Relaxed structures: Rb2H2SeO2Cl4

In Rb2H2SeO2Cl4, one O atom in 8 (3-fold site) was replaced by N, F or S. All runs used one cell of 44 atoms, in which the atoms and the lattice relaxed.

Rb2H2SeO2Cl4 (Cmc21), relaxed in r2SCAN (our DFT code):
{"group": "Cmc2_1", "cell": {"a": 10.442, "b": 9.983, "c": 9.233}, "sites": [["Cl", "4a", 0, 0.2427, 0.704], ["Cl", "4a", 0, 0.2649, 0.2921], ["Cl", "8b", 0.2377, 0.4957, 0.7516], ["H", "4a", 0, 0.0054, 0.4078], ["H", "4a", 0, 0.032, 0.5705], ["O", "4a", 0, 0.0399, 0.0002], ["O", "4a", 0, 0.455, 0.9522], ["Rb", "8b", 0.2141, 0.241, 0.0023], ["Se", "4a", 0, 0.4878, 0.7809]]}

Rb2H2SeO2Cl4 (Cmc21), relaxed in LDA (CP2K):
{"group": "Cmc2_1", "cell": {"a": 10.039, "b": 9.591, "c": 8.87}, "sites": [["Cl", "4a", 0, 0.2388, 0.7018], ["Cl", "4a", 0, 0.2546, 0.291], ["Cl", "8b", 0.2435, 0.4979, 0.7498], ["H", "4a", 0, 0.0122, 0.403], ["H", "4a", 0, 0.0372, 0.5752], ["O", "4a", 0, 0.0378, 0.9993], ["O", "4a", 0, 0.4552, 0.9625], ["Rb", "8b", 0.2141, 0.2412, 0.0011], ["Se", "4a", 0, 0.4902, 0.7811]]}

N substituting for O (3-fold site) in Rb2H2SeO2Cl4 (Cmc21), 1 in 8, spin-polarized, relaxed in r2SCAN (our DFT code) (doubtful: the cell's symmetry or starting geometry may have kept it from a lower structure):
44
Lattice="0 -9.9457 0.0205 -10.4054 0 0 5.2027 -4.9528 -9.3121" pbc="T T T"
Rb -2.968 -12.517 -9.268
Rb 2.968 -12.517 -9.268
Rb -2.263 -7.544 -9.282
Rb 2.263 -7.544 -9.282
H 0 -10.241 -8.699
H -5.203 -5.298 -8.689
Cl 0 -12.355 -7.423
Cl -5.203 -7.353 -7.432
Cl -2.719 -9.898 -6.984
Cl 2.719 -9.898 -6.984
Cl -2.478 -4.918 -6.942
Cl 2.478 -4.918 -6.942
Se -5.203 -9.817 -6.714
Se 0 -4.843 -6.666
Cl -5.203 -12.278 -6.613
Cl 0 -7.299 -6.52
H 0 -9.951 -5.537
H -5.203 -4.925 -5.526
O -5.203 -9.484 -5.137
O 0 -4.483 -5.089
O 0 -10.368 -4.666
O -5.203 -5.342 -4.656
Rb -2.27 -12.336 -4.613
Rb 2.27 -12.336 -4.613
Rb -7.413 -7.374 -4.646
Rb -2.993 -7.374 -4.646
H 0 -9.628 -4.044
H -5.203 -4.598 -4.033
Cl -5.203 -2.574 -2.788
Cl 0 -7.548 -2.73
Cl -7.688 -9.929 -2.369
Cl -2.717 -9.929 -2.369
Cl -7.933 -5.035 -2.309
Cl -2.473 -5.035 -2.309
Cl -5.203 -7.533 -1.978
Se 0 -5.107 -2.034
Cl 0 -2.638 -1.957
Se -5.203 -10.039 -1.64
H 0 -10.006 -0.857
H -5.203 -4.95 -0.877
O 0 -5.42 -0.449
N -5.203 -0.423 -0.094
O 0 -9.566 0.001
O -5.203 -4.543 -0.002

N substituting for O (3-fold site) in Rb2H2SeO2Cl4 (Cmc21), 1 in 8, spin-polarized, relaxed in PBEsol (our DFT code) (doubtful: the cell's symmetry or starting geometry may have kept it from a lower structure):
44
Lattice="0 -9.7243 0.0286 -10.3689 0 0 5.1844 -4.8349 -9.2857" pbc="T T T"
Rb -2.22 -7.401 -9.266
Rb 2.22 -7.401 -9.266
Rb -2.974 -12.245 -9.238
Rb 2.974 -12.245 -9.238
H -5.184 -5.242 -8.685
H 0 -10.085 -8.608
Cl -5.184 -7.152 -7.456
Cl 0 -12.05 -7.418
Cl -2.722 -9.672 -6.966
Cl 2.722 -9.672 -6.966
Cl -2.454 -4.811 -6.943
Cl 2.454 -4.811 -6.943
Se -5.184 -9.578 -6.712
Se 0 -4.732 -6.685
Cl -5.184 -12.028 -6.584
Cl 0 -7.17 -6.525
H 0 -9.63 -5.504
H -5.184 -4.686 -5.498
O -5.184 -9.221 -5.126
O 0 -4.363 -5.094
Rb -2.25 -12.038 -4.588
Rb 2.25 -12.038 -4.588
O 0 -10.089 -4.642
Rb -7.36 -7.188 -4.627
Rb -3.009 -7.188 -4.627
O -5.184 -5.15 -4.639
H 0 -9.355 -3.987
H -5.184 -4.418 -3.978
Cl -5.184 -2.534 -2.757
Cl 0 -7.424 -2.748
Cl -7.644 -9.7 -2.33
Cl -2.725 -9.7 -2.33
Cl -7.919 -4.924 -2.309
Cl -2.45 -4.924 -2.309
Se 0 -5.002 -2.036
Cl 0 -2.558 -1.959
Cl -5.184 -7.322 -1.947
Se -5.184 -9.812 -1.593
H 0 -9.808 -0.881
H -5.184 -5.007 -0.843
O 0 -5.33 -0.44
O 0 -9.379 -0.003
O -5.184 -4.529 0.011
N -5.184 -0.416 -0.039

F substituting for O (3-fold site) in Rb2H2SeO2Cl4 (Cmc21), 1 in 8, spin-polarized, relaxed in r2SCAN (our DFT code):
44
Lattice="0 -9.9114 0.0413 -10.3863 0 0 5.1932 -4.9165 -9.3357" pbc="T T T"
Rb -2.962 -12.441 -9.256
Rb 2.962 -12.441 -9.256
Rb -2.146 -7.431 -9.266
Rb 2.146 -7.431 -9.266
H 0 -10.215 -8.654
H -5.193 -5.227 -8.69
Cl -5.193 -7.316 -7.494
Cl 0 -12.29 -7.424
Cl -2.713 -9.826 -6.993
Cl 2.713 -9.826 -6.993
Cl -2.49 -4.886 -6.958
Cl 2.49 -4.886 -6.958
Se -5.193 -9.725 -6.756
Se 0 -4.832 -6.709
Cl -5.193 -12.21 -6.558
Cl 0 -7.289 -6.494
H 0 -9.837 -5.51
H -5.193 -4.885 -5.515
O -5.193 -9.357 -5.183
O 0 -4.458 -5.133
O -5.193 -5.341 -4.664
Rb -2.209 -12.281 -4.64
Rb 2.209 -12.281 -4.64
O 0 -10.261 -4.642
Rb -7.437 -7.324 -4.649
Rb -2.949 -7.324 -4.649
H 0 -9.521 -4.017
H -5.193 -4.63 -4.01
Cl 0 -7.529 -2.706
Cl -5.193 -2.46 -2.72
Cl -7.603 -9.951 -2.261
Cl -2.783 -9.951 -2.261
Cl -7.901 -4.982 -2.305
Cl -2.485 -4.982 -2.305
Se -5.193 -9.985 -2.203
Se 0 -5.055 -2.031
Cl 0 -2.593 -1.967
Cl -5.193 -7.607 -1.913
H 0 -10.001 -0.821
H -5.193 -5.067 -0.826
O 0 -5.371 -0.449
O 0 -9.523 0.018
O -5.193 -4.596 0.016
F -5.193 -0.692 -0.011

F substituting for O (3-fold site) in Rb2H2SeO2Cl4 (Cmc21), 1 in 8, spin-polarized, relaxed in PBEsol (our DFT code):
44
Lattice="0 -9.6981 0.0486 -10.3846 0 0 5.1923 -4.8037 -9.3095" pbc="T T T"
F 0 -5.482 -9.286
Rb -2.984 -12.183 -9.213
Rb 2.984 -12.183 -9.213
Rb -2.123 -7.288 -9.224
Rb 2.123 -7.288 -9.224
H -5.192 -5.194 -8.681
H 0 -10.082 -8.636
Cl -5.192 -7.109 -7.485
Cl 0 -11.983 -7.432
Cl -2.732 -9.611 -6.958
Cl 2.732 -9.611 -6.958
Cl -2.472 -4.774 -6.943
Cl 2.472 -4.774 -6.943
Se -5.192 -9.501 -6.722
Se 0 -4.715 -6.709
Cl -5.192 -11.961 -6.516
Cl 0 -7.154 -6.467
H 0 -9.567 -5.506
H -5.192 -4.716 -5.521
O -5.192 -9.112 -5.139
O 0 -4.32 -5.121
O -5.192 -5.164 -4.653
Rb -2.18 -12 -4.616
Rb 2.18 -12 -4.616
O 0 -10.003 -4.631
Rb -7.42 -7.136 -4.633
Rb -2.964 -7.136 -4.633
H 0 -9.25 -3.996
H -5.192 -4.426 -4.008
Cl 0 -7.412 -2.71
Cl -5.192 -2.456 -2.709
Cl -7.921 -4.88 -2.286
Cl -2.464 -4.88 -2.286
Se -5.192 -9.778 -2.176
Cl -7.586 -9.743 -2.244
Cl -2.799 -9.743 -2.244
Se 0 -4.961 -2.017
Cl 0 -2.517 -1.954
Cl -5.192 -7.421 -1.905
H 0 -9.823 -0.839
H -5.192 -5.005 -0.844
O 0 -5.292 -0.422
O 0 -9.357 0.02
O -5.192 -4.545 0.016

S substituting for O (3-fold site) in Rb2H2SeO2Cl4 (Cmc21), 1 in 8, relaxed in r2SCAN (our DFT code):
44
Lattice="0 -9.9685 -0.01 -10.4358 0 0 5.2179 -4.9938 -9.4906" pbc="T T T"
Rb -2.932 -12.634 -9.487
Rb 2.932 -12.634 -9.487
H 0 -10.272 -8.817
H -5.218 -5.348 -8.834
Cl -5.218 -7.399 -7.57
Cl 0 -12.368 -7.455
Cl -2.736 -9.959 -7.124
Cl 2.736 -9.959 -7.124
Cl -2.478 -4.904 -6.972
Cl 2.478 -4.904 -6.972
Se -5.218 -9.88 -6.861
Cl -5.218 -12.327 -6.78
Se 0 -4.829 -6.656
Cl 0 -7.306 -6.611
H 0 -9.904 -5.602
H -5.218 -4.875 -5.616
O -5.218 -9.548 -5.281
O 0 -4.496 -5.075
O 0 -10.36 -4.751
Rb -7.443 -7.386 -4.772
Rb -2.993 -7.386 -4.772
O -5.218 -5.365 -4.784
Rb -2.246 -12.356 -4.711
Rb 2.246 -12.356 -4.711
H 0 -9.649 -4.096
H -5.218 -4.678 -4.103
Cl -5.218 -2.533 -2.88
Cl 0 -7.548 -2.775
Cl -7.714 -9.961 -2.507
Cl -2.722 -9.961 -2.507
Cl -7.955 -5.072 -2.368
Cl -2.481 -5.072 -2.368
Se -5.218 -10.028 -2.212
Cl -5.218 -7.526 -2.176
Se 0 -5.143 -2.086
Cl 0 -2.627 -1.995
H 0 -10.093 -0.862
H -5.218 -5.077 -0.841
O 0 -5.439 -0.496
S -5.218 -0.36 -0.178
O 0 -9.62 -0.02
O -5.218 -4.59 -0.007
Rb -7.608 -2.713 -0.023
Rb -2.828 -2.713 -0.023

S substituting for O (3-fold site) in Rb2H2SeO2Cl4 (Cmc21), 1 in 8, relaxed in PBEsol (our DFT code):
44
Lattice="0 -9.7402 -0.0097 -10.4247 0 0 5.2123 -4.8792 -9.4687" pbc="T T T"
Rb -2.96 -12.368 -9.459
Rb 2.96 -12.368 -9.459
H 0 -10.141 -8.792
H -5.212 -5.305 -8.807
Cl -5.212 -7.196 -7.566
Cl 0 -12.025 -7.465
Cl -2.752 -9.726 -7.095
Cl 2.752 -9.726 -7.095
Cl -2.458 -4.777 -6.963
Cl 2.458 -4.777 -6.963
Se -5.212 -9.641 -6.834
Cl -5.212 -12.078 -6.75
Se 0 -4.695 -6.663
Cl 0 -7.149 -6.61
H 0 -9.629 -5.609
H -5.212 -4.664 -5.61
O -5.212 -9.293 -5.242
O 0 -4.35 -5.068
Rb -7.411 -7.188 -4.761
Rb -3.014 -7.188 -4.761
O -5.212 -5.171 -4.774
Rb -2.223 -12.051 -4.694
Rb 2.223 -12.051 -4.694
O 0 -10.076 -4.741
H 0 -9.337 -4.094
H -5.212 -4.474 -4.082
Cl -5.212 -2.504 -2.864
Cl 0 -7.429 -2.808
Cl -7.681 -9.729 -2.48
Cl -2.744 -9.729 -2.48
Cl -7.964 -4.964 -2.367
Cl -2.46 -4.964 -2.367
Se -5.212 -9.797 -2.192
Cl -5.212 -7.319 -2.169
Se 0 -5.041 -2.091
Cl 0 -2.551 -1.979
H 0 -9.943 -0.874
H -5.212 -5.072 -0.853
O 0 -5.364 -0.492
S -5.212 -0.371 -0.139
O 0 -9.454 -0.027
O -5.212 -4.565 -0.016
Rb -7.571 -2.685 -0.025
Rb -2.854 -2.685 -0.025

S substituting for O (3-fold site) in Rb2H2SeO2Cl4 (Cmc21), 1 in 8, relaxed in LDA (CP2K):
44
Lattice="0 -9.5415 -0.0014 -10.0229 0 0 5.0114 -4.772 -9.1404" pbc="T T T"
H -5.011 -5.15 -8.46
H 0 -9.9 -8.434
Cl -5.011 -7.034 -7.296
Cl 0 -11.783 -7.17
Cl -2.568 -9.549 -6.865
Cl 2.568 -9.549 -6.865
Cl -2.44 -4.713 -6.743
Cl 2.44 -4.713 -6.743
Se -5.011 -9.468 -6.602
Cl -5.011 -11.901 -6.536
Cl 0 -7.097 -6.422
Se 0 -4.64 -6.407
H 0 -9.428 -5.434
H -5.011 -4.584 -5.445
O -5.011 -9.132 -4.994
O 0 -4.32 -4.794
O 0 -9.897 -4.573
Rb -7.159 -7.067 -4.601
Rb -2.864 -7.067 -4.601
O -5.011 -5.101 -4.611
Rb -2.171 -11.827 -4.536
Rb 2.171 -11.827 -4.536
H 0 -9.175 -3.904
H -5.011 -4.413 -3.905
Cl -5.011 -2.47 -2.764
Cl 0 -7.269 -2.707
Cl -7.468 -9.512 -2.409
Cl -2.555 -9.512 -2.409
Cl -7.58 -4.824 -2.303
Cl -2.442 -4.824 -2.303
Se -5.011 -9.562 -2.143
Cl -5.011 -7.086 -2.1
Se 0 -4.888 -2.01
Cl 0 -2.406 -1.936
H 0 -9.732 -0.859
H -5.011 -4.971 -0.836
O 0 -5.199 -0.394
S -5.011 -0.308 -0.096
O 0 -9.223 -0.02
Rb -7.827 -7.303 -0.002
Rb -2.196 -7.303 -0.002
O -5.011 -4.447 -0.006
Rb -7.283 -2.585 -0.019
Rb -2.74 -2.585 -0.019
